Orthorhombic Pb2Ti2O5 from first principles

Pb2Ti2O5 was modelled from Ba2Ti2O5 (Pmmm) by replacing Ba by Pb.

The geometry is from r2SCAN (VASP, 520 eV cutoff) under symmetry constraints. Single-point runs followed with the hybrid HSE06 (VASP). Values from the machine-learned potential MACE-MPA-0 follow a separate relaxation.

Computing times, on virtual CPUs of a shared Intel Xeon server
Method | k-points | One run
r2SCAN (VASP) | 8×8×4 | not given
r2SCAN (GPAW) | 8×8×4 | 11 min on 8 CPUs
mBEEF (VASP) | 8×8×4 | not given
HSE06 (VASP) | 8×8×4 | not given
MACE-MPA-0 | n/a | under 1 s on 1 CPU
PBEsol+DMFT (w2dynamics) | 10×10×4 | not given
One run is the wall time to compute the 9-atom cell from scratch, at fixed geometry with those k-points, plus any analysis of its bands, orbitals and charges, which differs between methods. HSE06 (VASP) takes its exact exchange from every second k-point along each axis. DMFT's k-points and times are for primitive cells, which can have fewer atoms, and one run covers its bands and all the iterations of its loop.

A machine-learned potential finds that this structure, once disturbed, distorts and gains at least 9 meV per atom. HSE06 tends to make a metal's bands too wide and its moments too large, so a GGA is often nearer to measurement. The density of states is a broadened average over interpolated bands, and can be 20% or more from the value at the Fermi level itself.

Formation energy (eV/atom): r2SCAN gives −2.288, MACE-MPA-0 gives −2.182
Volume per atom (Å³): r2SCAN gives 13.53, MACE-MPA-0 gives 13.98
Bulk modulus (GPa): MACE-MPA-0 gives 128
Density of states at E_F (states/eV per atom): r2SCAN gives 0.30, HSE06 gives 0.11

It has no band gap in r2SCAN, and the states at the Fermi level are mainly Ti d. It has none in HSE06 either. Dynamical mean-field theory (PBEsol+DMFT in w2dynamics; U = 4.6 eV and J = 0.57 eV on Ti d; a static U of 8 eV on O p) describes the paramagnet at 600 K. Such results depend on U and J, and some true Mott insulators stay metals. The paramagnet is a Fermi liquid. It has a mass enhancement of 1.1 and no large unscreened d moment.

At 0 K, MACE-MPA-0 finds it unstable, with imaginary vibration at the zone centre (down to 105i cm⁻¹).

The crystal is orthorhombic, Pmmm (No. 47), with a = 3.941 Å, b = 3.952 Å, c = 7.819 Å. Its sites are O 1b (1/2, 0, 0), 1e (0, 1/2, 0), 1g (0, 1/2, 1/2), 2t (1/2, 1/2, 0.254); Ti 1f (1/2, 1/2, 0), 1h (1/2, 1/2, 1/2); Pb 2q (0, 0, 0.251).